Relaxed structures: Hf2ZrTiS8

In Hf2ZrTiS8 at 4.5 GPa, every Ti atom was replaced by Si, V or Ge. Each began in the structure of Hf2ZrTiS8, and the atoms and the lattice relaxed at 4.5 GPa within its symmetry.

Hf2ZrSiS8 (Pmm2), at 4.5 GPa, relaxed in PBEsol (GPAW):
{"group": "Pmm2", "cell": {"a": 4.831, "b": 7.102, "c": 6.836}, "sites": [["Hf", "2g", 0, 0.2473, 0.0674], ["S", "1a", 0, 0, 0.3517], ["S", "1a", 0, 0, 0.8335], ["S", "1b", 0, 0.5, 0.3455], ["S", "1b", 0, 0.5, 0.8325], ["S", "2h", 0.5, 0.218, 0.6422], ["S", "2h", 0.5, 0.229, 0.1702], ["Si", "1c", 0.5, 0, 0.4195], ["Zr", "1d", 0.5, 0.5, 0.4579]]}

Hf2ZrGeS8 (Pmm2), at 4.5 GPa, relaxed in PBEsol (GPAW):
{"group": "Pmm2", "cell": {"a": 4.554, "b": 7.818, "c": 6.344}, "sites": [["Ge", "1c", 0.5, 0, 0.4581], ["Hf", "2g", 0, 0.2521, 0.0216], ["S", "1a", 0, 0, 0.3269], ["S", "1a", 0, 0, 0.8165], ["S", "1b", 0, 0.5, 0.3136], ["S", "1b", 0, 0.5, 0.7804], ["S", "2h", 0.5, 0.2249, 0.6957], ["S", "2h", 0.5, 0.2619, 0.1869], ["Zr", "1d", 0.5, 0.5, 0.496]]}
